Relaxed structures: MgHf4S8

One point defect at a time was put into MgHf4S8: S vacancy (site 1 of 3); Hf vacancy (site 2 of 2). The perfect cell has 26 atoms. Its lattice was held, and the atoms relaxed.

MgHf4S8 (C2/m), relaxed in r2SCAN+SOC:
{"group": "C2/m", "cell": {"a": 12.423, "b": 7.195, "c": 8.74, "beta": 134.62}, "sites": [["Hf", "4h", 0, 0.2575, 0.5], ["Hf", "4i", 0.2363, 0.5, 0.4776], ["Mg", "2a", 0, 0, 0], ["S", "4i", 0.0274, 0, 0.7296], ["S", "4i", 0.0411, 0.5, 0.7464], ["S", "8j", 0.2126, 0.2428, 0.2568]]}

A neutral S vacancy (site 1 of 3) in MgHf4S8 (C2/m), 26-atom cell, relaxed in r2SCAN:
25
Lattice="0 -7.2007 0 0.067 3.6003 6.22 -12.4339 0 -0.014" pbc="T T T"
Mg -6.249 -3.6 0
Mg -0.004 0 0
S -11.372 -5.449 1.592
S -5.153 -5.325 1.573
S -2.113 -3.6 1.601
S -5.153 -1.876 1.573
S -11.372 -1.751 1.592
S -8.275 0 1.566
S -8.229 -3.6 1.681
S -1.985 0 1.684
Hf -6.181 0 2.92
Hf 0.012 -3.6 2.976
Hf -3.093 -5.381 3.095
Hf -3.093 -1.82 3.095
Hf -9.287 -1.738 3.105
Hf -9.287 1.738 3.105
Hf -6.157 -3.6 3.244
Hf -12.366 0 3.245
S -10.369 -3.6 4.536
S -4.071 -3.6 4.619
S -1.037 -1.84 4.627
S -7.163 -1.726 4.601
S -10.289 0 4.645
S -7.163 1.726 4.601
S -1.037 1.84 4.627

A neutral S vacancy (site 1 of 3) in MgHf4S8 (C2/m), 26-atom cell, relaxed in PBEsol:
25
Lattice="0 -7.0927 0 0.0647 3.5464 6.194 -12.2557 0 -0.0113" pbc="T T T"
Mg -0.01 0 0.014
S -8.176 0 1.527
S -11.216 -5.346 1.57
S -5.058 -5.27 1.557
S -8.117 -3.546 1.629
S -2.077 -3.546 1.594
S -5.058 -1.823 1.557
S -11.216 -1.746 1.57
S -1.99 0 1.672
Hf -6.146 0 2.904
Hf 0.024 -3.546 3.011
Hf -3.03 -5.28 3.106
Hf -3.03 -1.812 3.106
Hf -9.17 -1.724 3.086
Hf -9.17 1.724 3.086
Hf -6.081 -3.546 3.188
Hf -12.193 0 3.217
S -10.195 -3.546 4.563
S -4.031 -3.546 4.627
S -1.027 -1.793 4.648
S -7.078 -1.716 4.589
S -10.146 0 4.638
S -7.078 1.716 4.589
S -1.027 1.793 4.648
Mg -5.986 0 6.141

A neutral S vacancy (site 1 of 3) in MgHf4S8 (C2/m), 26-atom cell, relaxed in r2SCAN+SOC:
25
Lattice="0 -7.195 0 0.0664 3.5975 6.2208 -12.4235 0 -0.0129" pbc="T T T"
Mg -6.245 -3.597 0.001
Mg -0.004 0 0
S -11.363 -5.445 1.594
S -5.15 -5.321 1.573
S -2.11 -3.597 1.601
S -5.15 -1.874 1.573
S -11.363 -1.75 1.594
S -8.268 0 1.568
S -8.223 -3.597 1.682
S -1.985 0 1.684
Hf -6.176 0 2.922
Hf 0.011 -3.597 2.978
Hf -3.091 -5.376 3.094
Hf -3.091 -1.819 3.094
Hf -9.279 -1.736 3.107
Hf -9.279 1.736 3.107
Hf -6.152 -3.597 3.244
Hf -12.356 0 3.246
S -10.359 -3.597 4.538
S -4.068 -3.597 4.619
S -1.038 -1.837 4.627
S -7.157 -1.726 4.602
S -10.281 0 4.646
S -7.157 1.726 4.602
S -1.038 1.837 4.627

A neutral Hf vacancy (site 2 of 2) in MgHf4S8 (C2/m), 26-atom cell, relaxed in r2SCAN:
25
Lattice="0 -7.2007 0 0.067 3.6003 6.22 -12.4339 0 -0.014" pbc="T T T"
Mg -6.28 -3.6 0.019
Mg -0.188 0 0.215
S -11.343 -5.364 1.491
S -11.343 -1.836 1.491
S -8.258 0 1.525
S -5.135 -5.311 1.663
S -8.164 -3.6 1.726
S -2.099 -3.6 1.653
S -5.135 -1.89 1.663
S -2.223 0 1.68
Hf -12.39 -3.6 2.927
Hf -6.21 0 2.882
Hf -9.456 -1.703 3.019
Hf -9.456 1.703 3.019
Hf -2.89 -1.797 3.235
Hf -2.89 1.797 3.235
Hf -6.134 -3.6 3.323
S -10.331 -3.6 4.464
S -10.219 0 4.51
S -0.926 -1.884 4.592
S -7.215 -1.713 4.555
S -4.184 0 4.552
S -7.215 1.713 4.555
S -0.926 1.884 4.592
S -4.076 -3.6 4.655

A neutral Hf vacancy (site 2 of 2) in MgHf4S8 (C2/m), 26-atom cell, relaxed in PBEsol:
25
Lattice="0 -7.0927 0 0.0647 3.5464 6.194 -12.2557 0 -0.0113" pbc="T T T"
Mg -6.186 -3.546 0.025
Mg -0.171 0 0.178
S -11.176 -5.282 1.476
S -11.176 -1.811 1.476
S -8.141 0 1.511
S -5.052 -5.246 1.645
S -2.07 -3.546 1.618
S -5.052 -1.847 1.645
S -2.206 0 1.637
S -8.063 -3.546 1.709
Hf -12.216 -3.546 2.928
Hf -6.134 0 2.906
Hf -9.316 -1.683 3.02
Hf -9.316 1.683 3.02
Hf -2.863 -1.77 3.206
Hf -2.863 1.77 3.206
Hf -6.037 -3.546 3.294
S -10.181 -3.546 4.483
S -10.087 0 4.524
S -0.901 -1.824 4.567
S -7.127 -1.703 4.56
S -4.114 0 4.557
S -7.127 1.703 4.56
S -0.901 1.824 4.567
S -4.01 -3.546 4.657

A neutral Hf vacancy (site 2 of 2) in MgHf4S8 (C2/m), 26-atom cell, relaxed in r2SCAN+SOC:
25
Lattice="0 -7.195 0 0.0664 3.5975 6.2208 -12.4235 0 -0.0129" pbc="T T T"
Mg -6.274 -3.597 0.019
Mg -0.188 0 0.215
S -11.334 -5.36 1.492
S -11.334 -1.835 1.492
S -8.252 0 1.525
S -5.131 -5.308 1.664
S -8.158 -3.597 1.728
S -2.098 -3.597 1.653
S -5.131 -1.887 1.664
S -2.22 0 1.681
Hf -12.38 -3.597 2.929
Hf -6.206 0 2.885
Hf -9.449 -1.702 3.02
Hf -9.449 1.702 3.02
Hf -2.888 -1.795 3.235
Hf -2.888 1.795 3.235
Hf -6.129 -3.597 3.324
S -10.321 -3.597 4.465
S -10.212 0 4.511
S -0.925 -1.881 4.592
S -7.21 -1.712 4.556
S -4.18 0 4.552
S -7.21 1.712 4.556
S -0.925 1.881 4.592
S -4.072 -3.597 4.656
